Relaxed structures: GeSb2Te4

One point defect at a time was put into a sheet of GeSb2Te4: Ge vacancy; Te vacancy (next to 3 Ge and 3 Sb); Sb vacancy (site 1 of 2). The perfect cell has 28 atoms. Its lattice was held, and the atoms relaxed.

A neutral Te vacancy (next to 3 Ge and 3 Sb) in a sheet of GeSb2Te4, 28-atom cell, relaxed in r2SCAN (VASP):
27
Lattice="8.4858 0 0 -4.2429 7.3489 0 0 0 24.0009" pbc="T T F"
Te 4.218 0.01 6.439
Te 8.437 0.027 6.398
Te 2.07 3.697 6.398
Te 6.313 3.7 6.453
Ge 2.094 1.236 7.828
Ge 6.327 1.206 7.844
Ge -0.006 4.934 7.844
Ge 4.175 4.934 7.762
Te 2.194 6.078 10.028
Te 4.215 2.466 10.117
Te -2.154 6.134 10.117
Sb 0.102 7.286 11.565
Sb 0.199 0.392 11.655
Sb 1.878 3.3 11.655
Sb 6.256 3.733 12.188
Te 2.134 1.213 13.782
Te 4.191 4.925 13.776
Te 6.365 1.201 13.878
Te 0.017 4.904 13.878
Sb 0.018 2.435 15.717
Sb 4.275 2.496 15.819
Sb -2.149 6.066 15.819
Sb 2.082 6.143 16.116
Te 6.355 3.675 17.514
Te 0.039 0.025 17.591
Te 4.205 0.018 17.61
Te 2.116 3.622 17.591

A neutral Te vacancy (next to 3 Ge and 3 Sb) in a sheet of GeSb2Te4, 28-atom cell, relaxed in PBEsol (VASP):
27
Lattice="8.3807 0 0 -4.1903 7.2579 0 0 0 24.0009" pbc="T T F"
Te 8.366 0.014 6.583
Te 2.072 3.629 6.583
Te 6.282 3.627 6.613
Te 0.002 7.252 6.592
Ge 2.106 1.199 8.013
Ge 6.262 1.182 8.026
Ge 4.17 4.846 7.952
Ge 0.009 4.866 8.026
Te 4.163 2.457 10.066
Te -2.145 6.046 10.066
Te 2.139 6.019 10.054
Sb 0.021 7.241 11.638
Sb 0.052 0.277 11.703
Sb 1.878 3.439 11.703
Sb 6.234 3.655 11.961
Te 4.116 4.877 13.6
Te 2.118 1.192 13.749
Te 6.273 1.171 13.786
Te 0.023 4.862 13.786
Sb 0.007 2.411 15.664
Sb 4.192 2.468 15.727
Sb -2.141 6.016 15.727
Sb 2.07 6.058 15.9
Te -2.071 3.611 17.445
Te 0.042 0.045 17.486
Te 4.137 0.026 17.451
Te 2.074 3.564 17.486

A neutral Sb vacancy (site 1 of 2) in a sheet of GeSb2Te4, 28-atom cell, relaxed in r2SCAN (VASP):
27
Lattice="8.4858 0 0 -4.2429 7.3489 0 0 0 24.0009" pbc="T T F"
Te 0 0 6.525
Te -2.083 3.696 6.611
Te 2.083 3.696 6.611
Te 0 7.305 6.611
Ge 2.13 1.23 7.894
Ge 6.356 1.23 7.894
Ge 4.243 4.89 7.894
Ge 0 4.899 8.333
Te 4.243 2.45 10.016
Te 0 2.44 10.053
Te -2.13 6.129 10.053
Te 2.13 6.129 10.053
Sb -2.101 3.686 11.758
Sb 2.101 3.686 11.758
Sb 0 7.325 11.758
Te 2.063 1.191 13.721
Te 6.422 1.191 13.721
Te 4.243 4.966 13.721
Te 0 4.899 13.774
Sb 4.243 2.45 15.436
Sb 0 2.446 15.779
Sb -2.125 6.126 15.779
Sb 2.125 6.126 15.779
Te 4.243 0.045 17.397
Te 2.161 3.652 17.397
Te 6.325 3.652 17.397
Te 0 0 17.493
